Computed properties of LaY2Co2B2O3 (I4/mmm)

This crystal was modelled from LaY2Co2B2N3 (I4/mmm) by replacing N by O.

Structure relaxed by PBEsol in the program VASP.

Computing times, on virtual CPUs of a shared Intel Xeon server
Method | k-points | One run
PBEsol (VASP) | 9×9×9 | not given
r2SCAN (VASP) | 9×9×9 | not given
OFR2 (VASP) | 9×9×9 | not given
PBEsol+DMFT (w2dynamics) | 10×10×10 | 8.3 min on 8 CPUs
One run is the wall time to compute the 10-atom cell from scratch, at fixed geometry with those k-points, plus any analysis of its bands, orbitals and charges, which differs between methods. DMFT's k-points and times are for primitive cells, which can have fewer atoms, and one run covers its bands and all the iterations of its loop.

The properties listed below are for a state with no moment on Co. The density of states is a broadened average over interpolated bands, and can be 20% or more from the value at the Fermi level itself.

{"space_group": "I4/mmm (No. 139)", "abc_angstrom": [3.507, 3.507, 19.937], "angles": [90, 90, 90], "sites": [["B", "4e", 0, 0, 0.1991], ["O", "2b", 0, 0, 0.5], ["O", "4e", 0, 0, 0.1196], ["Co", "4d", 0, 0.5, 0.25], ["Y", "4e", 0, 0, 0.3624], ["La", "2a", 0, 0, 0]]}

Formation energy (eV/atom): PBEsol gives −1.912
Volume per atom (Å³): PBEsol gives 12.26
Density of states at E_F (states/eV per atom): PBEsol gives 0.36

It has no band gap in PBEsol, and the states at the Fermi level are mainly Co d and Y d. Dynamical mean-field theory (PBEsol+DMFT in w2dynamics; U = 8.1 eV and J = 0.88 eV on Co d; a static U of 8 eV on O p; no 4f states) describes the paramagnet at 600 K. Such results depend on U and J, and some true Mott insulators stay metals. The paramagnet is a Fermi liquid. It has a mass enhancement of 1.1 and no large unscreened d moment.